Relaxed structures: SrLaFeSnO6

One point defect at a time was put into SrLaFeSnO6: O vacancy (site 4 of 6); Fe vacancy; Sn-on-Sr antisite. The perfect cell has 40 atoms. Its lattice was held, and the atoms relaxed.

A neutral O vacancy (site 4 of 6) in SrLaFeSnO6 (Pc), 40-atom cell, spin-polarized, not the ground state, relaxed in HSE06:
39
Lattice="-5.6272 5.6746 0.0011 5.6272 5.6746 -0.0011 5.6063 0 -7.974" pbc="T T T"
Sr 5.628 1.303 -7.951
O 8.084 7.214 -7.916
O 3.894 5.449 -6.327
O 9.581 5.452 -6.307
O 4.372 8.339 -6.303
O 4.427 2.749 -6.244
Fe 3.001 1.519 -5.992
Sn 0.008 4.254 -5.993
Fe 2.822 7.069 -5.993
Sn 5.792 4.523 -5.906
O 1.529 2.843 -5.642
O 1.175 5.884 -5.641
O 1.593 8.601 -5.645
O 3.273 1.271 -4.039
O -0.342 4.101 -3.979
Sr 2.798 4.422 -4.027
O 3.311 7.002 -3.983
La 0.103 7.372 -4.019
O 5.228 4.083 -3.892
La 5.674 7.369 -3.908
Sr 2.861 10.016 -3.946
O 6.811 5.887 -2.358
O 1.589 2.996 -2.337
O 1.189 5.899 -2.34
O 1.583 8.665 -2.271
Fe 0.06 4.291 -1.987
Sn -2.79 7.063 -2.018
Sn 2.839 7.056 -1.972
Fe 0.015 9.945 -1.991
O -1.197 2.656 -1.726
O -1.609 5.421 -1.685
O -1.23 8.342 -1.674
O 4.019 5.424 -1.618
O 0.484 4.298 -0.08
Sr -0.003 6.979 -0.054
La 2.881 4.009 -0.001
La -2.678 4.064 -0.005
O -3.172 7.213 -0.007
O 0.528 10.001 -0.002

A neutral O vacancy (site 4 of 6) in SrLaFeSnO6 (Pc), 40-atom cell, spin-polarized, not the ground state, relaxed in PBEsol:
39
Lattice="-5.6129 5.6782 -0.0019 5.6129 5.6782 0.0019 5.5877 0 -7.9545" pbc="T T T"
Sr 5.591 1.207 -7.951
La 8.506 3.973 -7.95
O 2.413 7.224 -7.947
O 8.007 7.221 -7.871
O 4.436 2.703 -6.287
O 9.532 5.423 -6.308
O 3.954 5.488 -6.334
O 4.394 8.309 -6.284
Fe 2.937 1.459 -5.974
Sn 0.012 4.259 -5.963
Sn 5.666 4.34 -5.968
Fe 2.821 7.078 -5.969
O 1.55 2.893 -5.575
O 1.176 5.93 -5.612
O 1.639 8.693 -5.643
O 3.289 1.246 -4.044
Sr 2.777 4.462 -3.979
O 3.309 7.026 -3.976
La 0.095 7.368 -3.979
O -0.368 4.118 -3.939
O 5.259 4.171 -3.929
La 5.648 7.415 -3.889
Sr 2.845 10.044 -3.919
O 1.153 5.932 -2.373
O 6.762 5.922 -2.369
O 1.595 3.033 -2.311
O 1.596 8.701 -2.262
Fe 0.054 4.294 -1.966
Fe 5.637 4.28 -2.001
Sn -2.792 7.062 -2.017
Sn 2.823 7.059 -1.952
O -1.175 2.642 -1.666
O -1.191 8.323 -1.734
O -1.635 5.389 -1.65
O 3.984 5.397 -1.619
O 0.554 4.426 -0.054
Sr -0.04 6.954 -0.074
La -2.711 4.024 -0.007
O 0.528 10.015 -0.013

A neutral O vacancy (site 4 of 6) in SrLaFeSnO6 (Pc), 40-atom cell, spin-polarized, not the ground state, relaxed in r2SCAN:
39
Lattice="-5.641 5.6809 0.0005 5.641 5.6809 -0.0005 5.6192 0 -7.9873" pbc="T T T"
Sr 5.641 1.305 -7.965
O 8.104 7.207 -7.925
O 3.912 5.461 -6.329
O 9.608 5.464 -6.313
O 4.381 8.345 -6.307
O 4.441 2.755 -6.249
Fe 3.005 1.523 -6.002
Sn 0.007 4.258 -6.003
Fe 2.83 7.082 -6.005
Sn 5.808 4.528 -5.916
O 1.536 2.848 -5.659
O 1.186 5.888 -5.66
O 1.596 8.61 -5.66
O 3.271 1.274 -4.05
O -0.336 4.115 -3.983
Sr 2.803 4.425 -4.033
O 3.308 7.018 -3.992
La 0.097 7.366 -4.026
O 5.247 4.094 -3.902
La 5.682 7.368 -3.914
Sr 2.872 10.02 -3.95
O 6.832 5.885 -2.357
O 1.59 3 -2.333
O 1.195 5.898 -2.338
O 1.583 8.675 -2.267
Fe 0.059 4.295 -1.987
Sn -2.798 7.071 -2.023
Sn 2.845 7.067 -1.973
Fe 0.016 9.955 -2
O -1.202 2.663 -1.731
O -1.606 5.429 -1.692
O -1.233 8.353 -1.689
O 4.037 5.433 -1.631
O 0.478 4.295 -0.078
Sr -0.005 6.993 -0.058
La 2.887 4.025 -0.004
La -2.695 4.081 -0.001
O -3.173 7.208 -0.005
O 0.515 10.005 -0.006

A neutral Fe vacancy in SrLaFeSnO6 (Pc), 40-atom cell, spin-polarized, not the ground state, relaxed in HSE06:
39
Lattice="-5.6272 5.6746 0.0011 5.6272 5.6746 -0.0011 5.6063 0 -7.974" pbc="T T T"
La 8.52 4.119 -7.959
Sr 5.461 1.227 -7.947
Sr 5.798 6.959 -7.873
O 2.295 7.303 -7.939
La 2.902 3.776 -7.842
O 9.719 5.378 -6.362
O 3.85 5.509 -6.302
O 4.288 8.191 -6.255
O 4.476 2.776 -6.172
Sn 0.012 4.3 -5.992
Sn 5.671 4.286 -5.98
Fe 2.815 7.087 -6.001
O 1.481 3.057 -5.827
O 1.261 6.013 -5.695
O 6.706 5.853 -5.576
O 1.712 8.63 -5.639
Sr 2.826 4.296 -4.065
La -0.111 7.268 -4.052
Sr 2.779 10.3 -4.086
O -0.383 4.241 -3.988
O 3.408 6.916 -4.006
La 5.849 7.352 -4.025
O 3.218 1.49 -3.774
O 5.286 4.066 -3.808
O 1.146 5.868 -2.385
O 1.441 3.183 -2.262
O 6.846 5.922 -2.317
O 1.526 8.723 -2.34
Sn 2.849 7.058 -2.137
Fe 0.013 4.281 -1.989
Fe 0.059 9.899 -1.997
Sn -2.747 7.014 -1.837
O -1.137 2.738 -1.742
O 4.164 5.353 -1.724
O -1.501 5.344 -1.589
O -1.234 8.335 -1.501
O 2.633 7.111 -0.201
O 0.508 9.952 -0.162
O 0.529 4.405 -0.001

A neutral Fe vacancy in SrLaFeSnO6 (Pc), 40-atom cell, spin-polarized, not the ground state, relaxed in PBEsol:
39
Lattice="-5.6129 5.6782 -0.0019 5.6129 5.6782 0.0019 5.5877 0 -7.9545" pbc="T T T"
Sr 5.439 1.212 -7.934
La 8.483 4.115 -7.927
Sr 5.77 6.942 -7.858
O 2.274 7.318 -7.896
La 2.902 3.769 -7.829
O 9.673 5.386 -6.331
O 3.83 5.491 -6.306
O 4.461 2.745 -6.177
O 4.278 8.18 -6.241
Sn 0.018 4.3 -5.992
Sn 5.639 4.292 -5.952
Fe 2.81 7.094 -5.986
O 1.501 3.05 -5.804
O 1.265 6.035 -5.673
O 6.693 5.878 -5.567
O 1.71 8.653 -5.611
La -0.101 7.29 -4.05
Sr 2.77 10.321 -4.069
O -0.38 4.23 -3.967
Sr 2.801 4.325 -4.049
O 3.411 6.907 -4.023
La 5.836 7.375 -4.013
O 3.211 1.496 -3.791
O 5.25 4.069 -3.804
O 1.136 5.887 -2.401
O 6.809 5.932 -2.318
O 1.512 8.747 -2.338
O 1.455 3.181 -2.241
Sn 2.843 7.064 -2.13
Fe 0.013 4.284 -1.982
Fe 0.053 9.903 -1.992
Sn -2.753 7.041 -1.842
O -1.14 2.719 -1.74
O 4.152 5.338 -1.71
O -1.497 5.338 -1.593
O -1.216 8.341 -1.475
O 2.617 7.096 -0.174
O 0.527 9.97 -0.153
O 0.525 4.409 -0.019

A neutral Fe vacancy in SrLaFeSnO6 (Pc), 40-atom cell, spin-polarized, not the ground state, relaxed in r2SCAN:
39
Lattice="-5.641 5.6809 0.0005 5.641 5.6809 -0.0005 5.6192 0 -7.9873" pbc="T T T"
Sr 5.49 1.239 -7.967
La 2.905 3.782 -7.851
La 8.524 4.175 -7.949
Sr 5.79 6.963 -7.904
O 2.322 7.307 -7.935
O 9.755 5.416 -6.333
O 3.887 5.509 -6.311
O 4.304 8.22 -6.26
O 4.481 2.76 -6.185
Sn 0.012 4.291 -6.012
Sn 5.672 4.289 -5.978
Fe 2.825 7.101 -6.006
O 1.495 3.049 -5.837
O 1.287 6.007 -5.711
O 6.756 5.85 -5.612
O 1.703 8.644 -5.65
Sr 2.82 4.309 -4.063
La -0.133 7.252 -4.077
Sr 2.793 10.284 -4.07
O -0.36 4.247 -3.988
O 3.407 6.939 -4.031
La 5.874 7.336 -4.044
O 3.199 1.494 -3.796
O 5.301 4.086 -3.829
O 1.168 5.87 -2.394
O 6.864 5.918 -2.305
O 1.524 8.732 -2.325
O 1.45 3.159 -2.245
Sn 2.857 7.07 -2.139
Fe 0.014 4.283 -1.992
Fe 0.051 9.906 -2.002
O -1.168 2.736 -1.753
Sn -2.77 7.053 -1.846
O 4.172 5.373 -1.735
O -1.489 5.374 -1.616
O -1.238 8.361 -1.522
O 2.631 7.091 -0.188
O 0.492 9.963 -0.146
O 0.505 4.391 -0.01

A neutral Sn-on-Sr antisite in SrLaFeSnO6 (Pc), 40-atom cell, spin-polarized, not the ground state, relaxed in HSE06:
40
Lattice="-5.6272 5.6746 0.0011 5.6272 5.6746 -0.0011 5.6063 0 -7.974" pbc="T T T"
Sn 5.606 1.653 -7.97
La 8.572 4.035 -7.969
La 2.816 4.055 -7.968
Sr 5.597 6.981 -7.968
O 8.07 7.198 -7.95
O 2.5 7.253 -7.947
O 4.397 2.666 -6.349
O 4.003 5.452 -6.337
O 9.57 5.416 -6.249
O 4.393 8.345 -6.235
Sn 0.022 4.316 -5.987
Sn 5.65 4.294 -5.969
Fe 2.835 7.082 -5.966
Fe 8.453 7.061 -5.99
O 1.601 2.998 -5.679
O 6.814 5.932 -5.668
O 1.575 8.649 -5.651
O 1.258 5.882 -5.572
O 3.317 1.352 -4.015
O -0.35 4.13 -3.952
O 5.268 4.108 -3.981
Sr 2.808 4.405 -3.972
O 3.33 7.024 -3.978
La 0.089 7.332 -3.959
La 5.72 7.338 -4.001
Sr 2.809 10.077 -3.998
O 6.869 5.834 -2.403
O 1.554 2.976 -2.315
O 1.178 5.89 -2.297
O 1.598 8.665 -2.293
Fe 0.036 4.305 -2.021
Fe 5.66 4.303 -1.986
Sn -2.791 7.063 -2.001
Sn 2.849 7.055 -1.978
O 3.978 5.371 -1.727
O -1.207 8.338 -1.721
O -1.202 2.677 -1.619
O -1.597 5.421 -1.637
O 0.521 4.186 -0.006
O 0.462 9.865 -0.02

A neutral Sn-on-Sr antisite in SrLaFeSnO6 (Pc), 40-atom cell, spin-polarized, not the ground state, relaxed in PBEsol:
40
Lattice="-5.6129 5.6782 -0.0019 5.6129 5.6782 0.0019 5.5877 0 -7.9545" pbc="T T T"
La 8.519 4.016 -7.95
Sr 5.589 6.932 -7.95
Sn 5.576 1.426 -7.927
La 2.84 4.015 -7.947
O 2.376 7.243 -7.916
O 8.034 7.211 -7.918
O 4.418 2.627 -6.339
O 3.956 5.44 -6.327
O 9.535 5.43 -6.268
O 4.384 8.331 -6.269
Sn 0.017 4.31 -5.977
Sn 5.638 4.292 -5.965
Fe 2.826 7.091 -5.953
Fe 8.424 7.068 -5.962
O 1.622 3.021 -5.659
O 1.219 5.933 -5.575
O 6.783 5.963 -5.617
O 1.611 8.685 -5.634
O 3.319 1.343 -4.008
O 5.233 4.093 -3.959
Sr 2.793 4.446 -3.971
O 3.338 7.023 -3.984
La 0.086 7.354 -3.957
La 5.705 7.368 -3.976
Sr 2.792 10.119 -3.981
O -0.371 4.129 -3.94
O 6.804 5.864 -2.398
O 1.578 3.021 -2.317
O 1.162 5.91 -2.331
O 1.609 8.698 -2.295
Fe 0.047 4.299 -1.996
Sn -2.791 7.068 -1.992
Sn 2.848 7.063 -1.975
Fe 0.034 9.969 -1.983
O 3.969 5.358 -1.7
O -1.193 8.326 -1.667
O -1.147 2.649 -1.608
O -1.617 5.4 -1.628
O 0.547 4.336 -0.022
O 0.495 9.933 -0.037

A neutral Sn-on-Sr antisite in SrLaFeSnO6 (Pc), 40-atom cell, spin-polarized, not the ground state, relaxed in r2SCAN:
40
Lattice="-5.641 5.6809 0.0005 5.641 5.6809 -0.0005 5.6192 0 -7.9873" pbc="T T T"
La 2.811 4.077 -7.982
La 8.594 4.059 -7.982
Sr 5.61 6.99 -7.98
O 8.092 7.189 -7.96
O 2.503 7.255 -7.956
O 4.407 2.665 -6.355
O 4.016 5.463 -6.346
O 9.593 5.427 -6.246
O 4.403 8.354 -6.238
Sn 0.022 4.322 -5.999
Sn 5.662 4.297 -5.977
Fe 2.842 7.095 -5.977
Fe 8.473 7.072 -6
O 1.605 3.001 -5.696
O 6.834 5.936 -5.684
O 1.581 8.657 -5.662
O 1.272 5.884 -5.586
O 3.315 1.36 -4.023
O -0.347 4.148 -3.958
O 5.283 4.12 -3.984
Sr 2.815 4.406 -3.98
O 3.33 7.038 -3.986
La 0.084 7.327 -3.967
La 5.729 7.331 -4.006
Sr 2.815 10.085 -4.005
O 6.893 5.828 -2.403
O 1.554 2.979 -2.315
O 1.185 5.89 -2.292
O 1.601 8.674 -2.291
Fe 0.035 4.312 -2.032
Fe 5.673 4.305 -1.99
Sn -2.799 7.074 -2.004
Sn 2.858 7.065 -1.979
O 3.992 5.375 -1.744
O -1.211 8.347 -1.727
O -1.203 2.683 -1.627
O -1.594 5.431 -1.641
Sn 0.01 1.687 0
O 0.513 4.165 -0.008
O 0.448 9.863 -0.025
